Relaxed structures: CsReN2F2

A uniaxial stress strained CsReN2F2 along [100]. Positive strain is tensile. Indices refer to the conventional cell of the ordered crystal (C2/c). The atoms and the rest of the lattice relaxed, so that the only stress is the imposed one.

CsReN2F2 (C2/c), relaxed in PBEsol (VASP):
{"group": "C2/c", "cell": {"a": 9.232, "b": 7.979, "c": 6.511, "beta": 110.29}, "sites": [["Cs", "4e", 0, 0.4731, 0.75], ["F", "8f", 0.2141, 0.0309, 0.8549], ["N", "8f", 0.0005, 0.1684, 0.4648], ["Re", "4e", 0, 0.0375, 0.25]]}

CsReN2F2 (C2/c), -2% uniaxial strain along [100], relaxed in PBEsol (VASP):
{"group": "C2/c", "cell": {"a": 9.032, "b": 8.001, "c": 6.532, "beta": 109.7}, "sites": [["Cs", "4e", 0, 0.4702, 0.75], ["F", "8f", 0.217, 0.0331, 0.8527], ["N", "8f", 0.0002, 0.168, 0.4637], ["Re", "4e", 0, 0.0375, 0.25]]}

CsReN2F2 (C2/c), -1% uniaxial strain along [100], relaxed in PBEsol (VASP):
{"group": "C2/c", "cell": {"a": 9.125, "b": 7.988, "c": 6.522, "beta": 109.95}, "sites": [["Cs", "4e", 0, 0.4719, 0.75], ["F", "8f", 0.2156, 0.032, 0.8536], ["N", "8f", 0.0003, 0.1682, 0.4641], ["Re", "4e", 0, 0.0375, 0.25]]}

CsReN2F2 (C2/c), +1% uniaxial strain along [100], relaxed in PBEsol (VASP):
{"group": "C2/c", "cell": {"a": 9.311, "b": 7.968, "c": 6.509, "beta": 110.61}, "sites": [["Cs", "4e", 0, 0.4741, 0.25], ["F", "8f", 0.213, 0.0305, 0.3562], ["N", "8f", 0.0006, 0.1686, 0.9648], ["Re", "4e", 0, 0.0375, 0.75]]}

CsReN2F2 (C2/c), +2% uniaxial strain along [100], relaxed in PBEsol (VASP):
{"group": "C2/c", "cell": {"a": 9.401, "b": 7.958, "c": 6.507, "beta": 110.98}, "sites": [["Cs", "4e", 0, 0.4748, 0.25], ["F", "8f", 0.2116, 0.0302, 0.3577], ["N", "8f", 0.0007, 0.1688, 0.9649], ["Re", "4e", 0, 0.0375, 0.75]]}

CsReN2F2 (C2/c), +2% uniaxial strain along [100], other dimensions held, relaxed in PBEsol (VASP):
{"group": "C2/c", "cell": {"a": 9.416, "b": 7.979, "c": 6.527, "beta": 110.67}, "sites": [["Cs", "4e", 0, 0.474, 0.25], ["F", "8f", 0.2108, 0.0303, 0.3562], ["N", "8f", 0.0005, 0.1687, 0.9642], ["Re", "4e", 0, 0.0377, 0.75]]}
